Relaxed structures: Ge2SbS3

In Ge2SbS3, one Sb atom in 6 was replaced by Se or Te. All runs used one cell of 36 atoms, in which the atoms and the lattice relaxed.

Ge2SbS3 (P-1), relaxed in r2SCAN+rVV10 (our DFT code):
{"group": "P-1", "cell": {"a": 3.559, "b": 7.518, "c": 10.543, "alpha": 90.7, "beta": 90.05, "gamma": 90.03}, "sites": [["Ge", "2i", 0.2504, 0.3511, 0.9547], ["Ge", "2i", 0.2506, 0.013, 0.6349], ["S", "2i", 0.2494, 0.8131, 0.4556], ["S", "2i", 0.25, 0.8289, 0.1033], ["S", "2i", 0.2502, 0.5217, 0.7402], ["Sb", "2i", 0.2496, 0.2533, 0.2157]]}

Ge2SbS3 (P-1), relaxed in rVV10 (our DFT code):
{"group": "P-1", "cell": {"a": 3.629, "b": 7.7, "c": 10.751, "alpha": 92.48, "beta": 90.02, "gamma": 90.02}, "sites": [["Ge", "2i", 0.25, 0.0236, 0.6358], ["Ge", "2i", 0.2503, 0.34, 0.957], ["S", "2i", 0.2498, 0.5142, 0.7379], ["S", "2i", 0.2499, 0.8095, 0.4556], ["S", "2i", 0.2501, 0.8411, 0.1015], ["Sb", "2i", 0.2501, 0.2637, 0.2193]]}

Se substituting for Sb in Ge2SbS3 (P-1), 1 in 6, relaxed in r2SCAN+rVV10 (our DFT code):
36
Lattice="-7.4923 3.5325 -0.0711 7.4984 7.0777 0.0672 0.0015 -3.533 -10.586" pbc="T T T"
Ge -4.855 2.628 -10.133
Ge 2.647 2.681 -10.067
Ge -4.803 -0.883 -10.008
S -6.225 0.871 -9.531
S 1.288 0.894 -9.502
S 1.277 4.438 -9.46
Sb -1.882 0.895 -8.323
Sb -1.843 4.421 -8.327
Sb 5.623 4.418 -8.26
S -3.568 2.659 -7.866
S -3.591 -0.883 -7.831
S 3.934 2.656 -7.799
Ge 0.121 -0.883 -6.742
Ge 0.079 2.662 -6.706
Ge 0.052 6.186 -6.694
S 1.43 0.9 -5.771
S 1.417 7.94 -5.768
S 1.408 4.428 -5.749
S -1.386 -0.878 -4.868
S -1.368 2.64 -4.791
S -1.382 6.205 -4.778
Ge -0.04 0.867 -3.889
Ge -0.032 4.422 -3.852
Ge -0.053 7.982 -3.882
S -3.939 0.94 -2.815
S -3.936 4.358 -2.805
S 3.505 4.425 -2.709
Se -5.446 2.649 -2.615
Sb 1.822 2.623 -2.233
Sb 1.823 6.226 -2.233
S -1.334 6.172 -1.156
S -1.304 2.65 -1.074
S 6.186 6.202 -1.101
Ge -2.667 4.414 -0.479
Ge 4.841 4.441 -0.443
Ge 4.843 7.947 -0.425

Se substituting for Sb in Ge2SbS3 (P-1), 1 in 6, relaxed in rVV10 (our DFT code):
36
Lattice="-7.6811 3.6108 -0.2068 7.6817 7.2227 0.2055 -0.1877 -3.6099 -10.7704" pbc="T T T"
Ge -5.189 -0.903 -10.323
Ge 2.433 -0.923 -10.232
Ge 2.437 2.73 -10.238
S -6.635 0.884 -9.826
S 1.05 0.907 -9.674
S 1.046 4.531 -9.624
Sb -2.169 0.915 -8.474
Sb -2.142 4.513 -8.465
Sb 5.52 4.506 -8.274
S -3.865 2.712 -8.044
S 3.824 2.708 -7.834
S 3.806 6.32 -7.81
Ge 0.044 -0.904 -6.853
Ge 0.047 2.706 -6.837
Ge 0.005 6.326 -6.816
S 1.378 0.896 -5.855
S 1.363 4.525 -5.844
S 1.349 8.124 -5.841
S -1.551 -0.894 -4.938
S -1.502 2.695 -4.889
S -1.532 6.324 -4.86
Ge -0.181 0.879 -3.932
Ge -0.167 4.511 -3.918
Ge -0.216 8.153 -3.911
S -4.039 0.966 -3.003
S -4.036 4.446 -2.994
Se -5.514 2.707 -2.698
S 3.584 4.518 -2.712
Sb 1.892 2.676 -2.284
Sb 1.887 6.354 -2.28
S -1.277 6.314 -1.158
S -1.241 2.711 -1.096
S 6.44 6.323 -0.972
Ge -2.64 4.511 -0.525
Ge -2.639 8.145 -0.526
Ge 5.06 8.11 -0.334

Se substituting for Sb in Ge2SbS3 (P-1), 1 in 6, relaxed in LDA (CP2K):
36
Lattice="-7.286 3.5066 -0.1055 7.2905 7.0226 0.1012 -0.0501 -3.5055 -10.1819" pbc="T T T"
Ge -4.742 2.612 -9.705
Ge -4.727 -0.875 -9.648
Ge 2.551 2.657 -9.6
S -6.159 0.87 -9.22
S 1.148 0.886 -9.138
S 1.132 4.4 -9.115
Sb -1.861 0.883 -7.996
Sb -1.82 4.389 -8.009
Sb 5.435 4.389 -7.903
S -3.572 2.639 -7.504
S 3.72 2.637 -7.403
S 3.69 6.145 -7.383
Ge 0.102 -0.876 -6.533
Ge 0.053 2.646 -6.485
Ge 0.029 6.132 -6.477
S 1.409 0.895 -5.575
S 1.397 7.877 -5.574
S 1.373 4.393 -5.531
S -1.367 -0.87 -4.646
S -1.378 2.604 -4.584
S -1.391 6.172 -4.579
Ge -0.019 0.856 -3.704
Ge -0.074 4.389 -3.657
Ge -0.031 7.924 -3.7
S -3.808 0.934 -2.784
S -3.801 4.325 -2.773
S 3.475 4.395 -2.671
Se -5.404 2.629 -2.542
Sb 1.759 2.61 -2.142
Sb 1.754 6.173 -2.138
S -1.251 6.122 -1.11
S -1.222 2.632 -1.024
S 6.07 6.159 -1.029
Ge -2.637 4.376 -0.533
Ge 4.675 4.41 -0.484
Ge 4.67 7.889 -0.45

Te substituting for Sb in Ge2SbS3 (P-1), 1 in 6, relaxed in r2SCAN+rVV10 (our DFT code):
36
Lattice="-7.5043 3.558 -0.0834 7.509 7.1259 0.0797 -0.0162 -3.5577 -10.5648" pbc="T T T"
Ge -4.877 2.652 -10.124
Ge -4.829 -0.887 -9.993
Ge 2.631 2.694 -10.046
S -6.241 0.886 -9.518
S 1.286 0.897 -9.463
S 1.269 4.464 -9.438
Sb -1.907 0.897 -8.303
Sb -1.879 4.452 -8.306
Sb 5.603 4.452 -8.223
S -3.592 2.673 -7.866
S -3.609 -0.888 -7.801
S 3.917 2.676 -7.788
Ge 0.096 -0.889 -6.72
Ge 0.073 2.686 -6.717
Ge 0.057 6.222 -6.708
S 1.411 0.906 -5.767
S 1.404 7.998 -5.765
S 1.391 4.455 -5.748
S -1.377 -0.885 -4.813
S -1.395 2.666 -4.815
S -1.402 6.24 -4.807
Ge -0.052 0.908 -3.902
Ge -0.072 4.451 -3.857
Ge -0.058 8.002 -3.898
S -3.925 4.454 -2.8
S 3.562 4.452 -2.714
S 3.583 8.011 -2.725
Te -5.662 2.668 -2.53
Sb 1.872 2.676 -2.242
Sb 1.876 6.232 -2.245
S -1.318 2.67 -1.093
S -1.304 6.217 -1.122
S 6.208 6.245 -1.042
Ge -2.663 4.453 -0.491
Ge -2.636 8.015 -0.509
Ge 4.847 8.01 -0.418

Te substituting for Sb in Ge2SbS3 (P-1), 1 in 6, relaxed in rVV10 (our DFT code):
36
Lattice="-7.6802 3.6332 -0.2158 7.6804 7.2668 0.213 -0.1995 -3.6305 -10.7792" pbc="T T T"
Ge -5.199 -0.905 -10.327
Ge 2.422 -0.923 -10.238
Ge 2.424 2.743 -10.242
S -6.64 0.9 -9.837
S 1.048 0.911 -9.659
S 1.041 4.553 -9.627
Sb -2.175 0.92 -8.475
Sb -2.163 4.543 -8.474
Sb 5.507 4.536 -8.262
S -3.877 2.728 -8.071
S 3.806 2.727 -7.858
S 3.808 6.361 -7.79
Ge 0.027 -0.908 -6.855
Ge 0.042 2.735 -6.858
Ge 0.019 6.353 -6.844
S 1.36 0.907 -5.869
S 1.342 8.176 -5.859
S 1.353 4.548 -5.841
S -1.537 -0.901 -4.913
S -1.532 2.715 -4.928
S -1.548 6.365 -4.913
Ge -0.196 0.918 -3.963
Ge -0.217 8.172 -3.95
Ge -0.214 4.541 -3.93
S -4.019 4.546 -2.985
S 3.663 8.171 -2.772
Te -5.717 2.726 -2.661
S 3.645 4.543 -2.709
Sb 1.937 2.73 -2.293
Sb 1.937 6.356 -2.292
S -1.251 2.727 -1.114
S -1.255 6.349 -1.144
S 6.444 6.365 -0.935
Ge -2.632 4.542 -0.524
Ge -2.622 8.181 -0.532
Ge 5.059 8.169 -0.319

Te substituting for Sb in Ge2SbS3 (P-1), 1 in 6, relaxed in LDA (CP2K):
36
Lattice="-7.2898 3.5317 -0.1265 7.2941 7.0727 0.122 -0.0802 -3.5304 -10.1758" pbc="T T T"
Ge -4.773 2.636 -9.727
Ge -4.732 -0.879 -9.617
Ge 2.518 2.67 -9.615
S -6.173 0.88 -9.221
S 1.131 0.89 -9.117
S 1.122 4.431 -9.103
Sb -1.885 0.887 -7.988
Sb -1.865 4.418 -8.009
Sb 5.411 4.425 -7.871
S -3.603 2.653 -7.524
S 3.694 2.656 -7.416
S 3.681 6.191 -7.326
Ge 0.057 -0.883 -6.505
Ge 0.05 2.667 -6.512
Ge 0.03 6.173 -6.503
S 1.368 0.896 -5.564
S 1.358 7.941 -5.558
S 1.353 4.422 -5.544
S -1.405 -0.874 -4.613
S -1.422 2.653 -4.64
S -1.434 6.184 -4.634
Ge -0.088 0.914 -3.722
Ge -0.116 4.418 -3.679
Ge -0.101 7.931 -3.716
S -3.757 0.878 -2.787
S -3.759 4.425 -2.776
S 3.526 4.42 -2.674
Te -5.572 2.649 -2.421
Sb 1.799 2.658 -2.165
Sb 1.804 6.186 -2.175
S -1.224 2.653 -1.062
S -1.212 6.17 -1.082
S 6.093 6.198 -0.932
Ge -2.617 4.416 -0.55
Ge 4.698 4.418 -0.454
Ge 4.677 7.961 -0.439
